Crystal record: HfFeGe (P4/nmm)

The starting structure is a calculated one from the Alexandria database (agm002150304).

r2SCAN: meta-GGA DFT (our DFT code), gave the structure
HSE06: hybrid DFT (our DFT code), at the r2SCAN geometry
PBEsol: plane-wave DFT (our DFT code), relaxed for itself
MACE-MPA-0: machine-learned potential, relaxed for itself

Computing times, on virtual CPUs of a shared AMD EPYC server
Method | k-points | One run
r2SCAN (our DFT code) | 11×11×7 | 66 s on 1 CPU
r2SCAN (GPAW) | 11×11×7 | not given
PBEsol (our DFT code) | 11×11×7 | 46 s on 1 CPU
r2SCAN+rVV10 (our DFT code) | 11×11×7 | 37 s on 1 CPU
HSE06 (our DFT code) | 10×10×7 | 93 s on 8 CPUs
MACE-MPA-0 | n/a | under 1 s on 1 CPU
PBEsol+DMFT (w2dynamics) | 10×10×6 | not given
One run is the wall time to compute the 6-atom cell from scratch, at fixed geometry with those k-points, plus any analysis of its bands, orbitals and charges, which differs between methods. DMFT's k-points and times are for primitive cells, which can have fewer atoms, and one run covers its bands and all the iterations of its loop.

The properties listed below are for a state with no moment on Fe. HSE06 tends to make a metal's bands too wide and its moments too large, so a GGA is often nearer to measurement. The density of states is a broadened average over interpolated bands, and can be 20% or more from the value at the Fermi level itself.

The crystal is tetragonal (P4/nmm). Its primitive cell in extended XYZ format, in Å:
6
Lattice="3.9067 0 0 0 3.9067 0 0 0 6.1556" pbc="T T T"
Fe 0 0 0
Fe 1.953 1.953 0
Ge 1.953 0 4.732
Ge 0 1.953 1.424
Hf 1.953 0 1.817
Hf 0 1.953 4.338

Property | r2SCAN | HSE06 | PBEsol | MACE-MPA-0
Formation energy (eV/atom) | −0.388 | n/a | −0.603 | −0.531
Volume per atom (Å³) | 15.66 | n/a | 15.26 | 15.71
Bulk modulus (GPa) | n/a | n/a | 154 | 133
Density of states at E_F (states/eV per atom) | 0.49 | 0.36 | 0.61 | n/a
Shear modulus (GPa) | n/a | n/a | 73 | 58
Debye temperature from elasticity (K) | n/a | n/a | 343 | 307
Highest phonon at Γ (cm⁻¹) | n/a | n/a | 308 | 267

It has no band gap in r2SCAN, and the states at the Fermi level are mainly Fe d and Hf d. It has none in HSE06 either. Dynamical mean-field theory (PBEsol+DMFT in w2dynamics; U = 6.6 eV and J = 0.82 eV on Fe d) describes the paramagnet at 600 K. Such results depend on U and J. The paramagnet is a Fermi liquid. It has a mass enhancement of 1.3 and no large unscreened d moment.

A sample of this composition has been made, with a cell that fits P-62m (Stein et al., 2019).

At 0 K, PBEsol finds no imaginary vibration at the zone centre.